LiTiWO5 (Amm2)

The starting structure is that of LiV2O5 (Cmcm), with V replaced by equal parts of Ti and W in one ordered arrangement.

The geometry is from PBEsol (VASP, 520 eV cutoff) under symmetry constraints. Values from the machine-learned potential CHGNet 0.3.0 follow a separate relaxation.

Computing times, on virtual CPUs of a shared server
Method | k-points | One run
PBEsol (VASP) | 3×9×9 | 3.5 min on 4 CPUs
r2SCAN (VASP) | 3×9×9 | 4.6 min on 8 CPUs
CHGNet 0.3.0 | n/a | under 1 s on 1 CPU
One run is the wall time to compute the 16-atom cell from scratch, at fixed geometry with those k-points, plus any analysis of its bands, orbitals and charges, which differs between methods.

The k-mesh alone can make changes of about 3% in the density of states, so its trend here is hardly resolved.

The crystal is orthorhombic (Amm2). Its primitive cell in extended XYZ format, in Å:
16
Lattice="0 0 -10.1015 4.8543 1.8913 0 4.8543 -1.8913 0" pbc="T T T"
Li 7.889 0 -5.051
Li 1.757 0 0
O 0.424 0 -1.37
O 7.798 0 0
O 2.015 0 -5.051
O 3.123 0 -2
O 9.25 0 -6.431
O 0.424 0 -8.731
O 6.628 0 -2.983
O 6.628 0 -7.119
O 3.123 0 -8.102
O 9.25 0 -3.671
Ti 1.306 0 -6.795
Ti 1.306 0 -3.307
W 8.375 0 -1.86
W 8.375 0 -8.241

At 0 K, CHGNet 0.3.0 finds no imaginary vibration in a supercell of 64 atoms.

Formation energy (eV/atom): PBEsol gives −2.509
Volume per atom (Å³): PBEsol gives 11.59, CHGNet 0.3.0 gives 12.11
Bulk modulus (GPa): CHGNet 0.3.0 gives 81

It has no band gap in PBEsol, and the states at the Fermi level are mainly W d and Ti d.